Relaxed structures: Ta3Ga2N

Films of Ta3Ga2N with (001) faces were cut to different thicknesses. Each has the bulk's composition, and bare surfaces. Indices refer to the conventional cell of the ordered crystal (P4132). The in-plane lattice was held at the bulk's, and all atoms relaxed.

Ta3Ga2N (P4132), relaxed in PBEsol:
{"group": "P4_132", "cell": {"a": 6.95}, "sites": [["Ga", "8c", 0.0685, 0.0685, 0.0685], ["N", "4a", 0.125, 0.625, 0.875], ["Ta", "12d", 0.0454, 0.875, 0.7046]]}

Ta3Ga2N (P4132), relaxed in r2SCAN+rVV10:
{"group": "P4_132", "cell": {"a": 6.962}, "sites": [["Ga", "8c", 0.0687, 0.0687, 0.0687], ["N", "4a", 0.125, 0.625, 0.875], ["Ta", "12d", 0.0461, 0.875, 0.7039]]}

The (001) surface of Ta3Ga2N (P4132), 3.5 Å film, relaxed in r2SCAN:
12
Lattice="6.9798 0 0 0 6.9798 0 0 0 15.8439" pbc="T T F"
Ta 2.54 5.109 6.595
Ga 4.043 0.52 6.661
N 0.824 5.999 7.099
Ga 2.042 2.351 7.16
Ta 4.708 3.07 7.191
Ta 6.845 0.722 7.727
Ta 0.135 4.212 8.117
N 6.156 2.509 8.744
Ga 4.938 5.841 8.684
Ta 2.271 6.56 8.653
Ta 4.44 1.619 9.249
Ga 2.936 4.01 9.183

The (001) surface of Ta3Ga2N (P4132), 3.5 Å film, relaxed in PBEsol:
12
Lattice="6.9499 0 0 0 6.9499 0 0 0 15.8439" pbc="T T F"
Ta 2.489 5.064 6.579
Ga 4.044 0.521 6.658
N 0.797 5.99 7.071
Ga 2.035 2.316 7.166
Ta 4.687 3.074 7.253
Ta 6.776 0.732 7.704
Ta 0.174 4.207 8.14
Ta 2.263 6.549 8.591
Ga 4.915 5.791 8.678
N 6.153 2.515 8.773
Ga 2.906 3.995 9.185
Ta 4.461 1.589 9.265

The (001) surface of Ta3Ga2N (P4132), 3.5 Å film, relaxed in r2SCAN+rVV10:
12
Lattice="6.9618 0 0 0 6.9618 0 0 0 15.8439" pbc="T T F"
Ta 2.538 5.096 6.595
Ga 4.036 0.518 6.659
N 0.818 5.982 7.095
Ga 2.045 2.339 7.172
Ta 4.702 3.068 7.191
Ta 6.82 0.723 7.72
Ta 0.142 4.204 8.124
N 6.144 2.501 8.748
Ga 4.917 5.82 8.672
Ta 2.26 6.549 8.653
Ta 4.424 1.616 9.249
Ga 2.925 3.999 9.185

The (001) surface of Ta3Ga2N (P4132), 5.2 Å film, relaxed in r2SCAN:
18
Lattice="6.9798 0 0 0 6.9798 0 0 0 17.5814" pbc="T T F"
Ga 4.015 0.595 6.605
Ta 2.629 5.165 6.584
N 0.96 6.119 7.017
Ga 2.173 2.48 7.257
Ta 4.879 3.064 7.333
Ta 6.72 0.666 7.727
Ta 0.28 4.388 8.129
Ga 4.778 5.696 8.267
N 6.264 2.461 8.791
Ta 2.131 6.594 8.791
Ga 3.029 3.947 9.314
Ta 4.337 1.465 9.452
Ta 1.079 2.005 9.854
Ta 5.661 3.845 10.249
Ga 6.245 6.552 10.325
N 2.606 0.785 10.564
Ga 1.15 4.71 10.977
Ta 3.56 6.096 10.998

The (001) surface of Ta3Ga2N (P4132), 5.2 Å film, relaxed in PBEsol:
18
Lattice="6.9499 0 0 0 6.9499 0 0 0 17.5814" pbc="T T F"
Ga 3.996 0.588 6.598
Ta 2.622 5.116 6.594
N 0.962 6.086 7.022
Ga 2.147 2.437 7.265
Ta 4.838 3.07 7.343
Ta 6.699 0.675 7.72
Ta 0.282 4.361 8.133
Ga 4.759 5.685 8.268
N 6.227 2.46 8.791
Ta 2.114 6.574 8.791
Ga 3.002 3.928 9.314
Ta 4.326 1.455 9.448
Ta 1.062 1.988 9.861
Ta 5.617 3.849 10.238
Ga 6.25 6.54 10.316
N 2.601 0.776 10.559
Ga 1.149 4.692 10.983
Ta 3.571 6.065 10.987

The (001) surface of Ta3Ga2N (P4132), 5.2 Å film, relaxed in r2SCAN+rVV10:
18
Lattice="6.9618 0 0 0 6.9618 0 0 0 17.5814" pbc="T T F"
Ga 4.006 0.591 6.608
Ta 2.625 5.144 6.585
N 0.958 6.103 7.014
Ga 2.165 2.461 7.265
Ta 4.864 3.063 7.329
Ta 6.704 0.669 7.721
Ta 0.28 4.378 8.134
Ga 4.765 5.685 8.275
N 6.243 2.459 8.791
Ta 2.123 6.579 8.791
Ga 3.018 3.937 9.306
Ta 4.325 1.461 9.448
Ta 1.072 1.998 9.86
Ta 5.639 3.838 10.252
Ga 6.241 6.538 10.317
N 2.599 0.782 10.567
Ga 1.15 4.696 10.973
Ta 3.558 6.077 10.996

The (001) surface of Ta3Ga2N (P4132), 7.0 Å film, relaxed in r2SCAN:
24
Lattice="6.9798 0 0 0 6.9798 0 0 0 19.319" pbc="T T F"
Ga 4.01 0.619 6.541
Ta 2.6 5.152 6.643
N 1.006 6.198 7.08
Ga 2.141 2.438 7.203
Ta 4.869 3.163 7.27
Ta 6.686 0.688 7.653
Ta 0.237 4.45 8.158
Ga 4.737 5.726 8.238
N 6.193 2.514 8.691
Ta 2.091 6.7 8.904
Ga 2.945 3.986 9.196
Ta 4.363 1.408 9.394
Ta 0.873 2.082 9.924
Ga 6.435 6.483 10.123
Ta 5.581 3.77 10.415
N 2.703 0.975 10.628
Ga 1.248 4.743 11.081
Ta 3.727 6.02 11.161
Ta 3.196 2.802 11.666
Ta 1.379 0.327 12.049
Ga 5.631 1.052 12.115
N 4.496 4.271 12.239
Ta 6.09 5.318 12.676
Ga 0.52 2.871 12.778

The (001) surface of Ta3Ga2N (P4132), 7.0 Å film, relaxed in PBEsol:
24
Lattice="6.9499 0 0 0 6.9499 0 0 0 19.319" pbc="T T F"
Ga 3.992 0.607 6.545
Ta 2.599 5.099 6.66
N 1.009 6.156 7.089
Ga 2.113 2.402 7.219
Ta 4.828 3.144 7.282
Ta 6.667 0.689 7.658
Ta 0.236 4.427 8.163
Ga 4.72 5.704 8.243
N 6.17 2.511 8.696
Ta 2.078 6.676 8.902
Ga 2.935 3.963 9.2
Ta 4.352 1.404 9.4
Ta 0.877 2.071 9.919
Ga 6.41 6.462 10.119
Ta 5.553 3.749 10.417
N 2.695 0.964 10.623
Ga 1.245 4.721 11.075
Ta 3.711 5.998 11.156
Ta 3.192 2.786 11.661
Ta 1.353 0.331 12.037
Ga 5.587 1.073 12.1
N 4.484 4.269 12.23
Ta 6.074 5.325 12.659
Ga 0.517 2.868 12.774

The (001) surface of Ta3Ga2N (P4132), 7.0 Å film, relaxed in r2SCAN+rVV10:
24
Lattice="6.9618 0 0 0 6.9618 0 0 0 19.319" pbc="T T F"
Ga 3.999 0.611 6.55
Ta 2.595 5.131 6.645
N 1.002 6.178 7.079
Ga 2.134 2.422 7.218
Ta 4.854 3.157 7.269
Ta 6.669 0.688 7.653
Ta 0.239 4.437 8.164
Ga 4.724 5.711 8.253
N 6.176 2.511 8.694
Ta 2.085 6.682 8.902
Ga 2.94 3.973 9.197
Ta 4.352 1.405 9.393
Ta 0.872 2.076 9.926
Ga 6.421 6.47 10.122
Ta 5.566 3.761 10.417
N 2.695 0.97 10.625
Ga 1.243 4.731 11.066
Ta 3.72 6.005 11.155
Ta 3.188 2.793 11.666
Ta 1.373 0.324 12.05
Ga 5.615 1.058 12.101
N 4.483 4.264 12.24
Ta 6.076 5.312 12.674
Ga 0.518 2.869 12.769
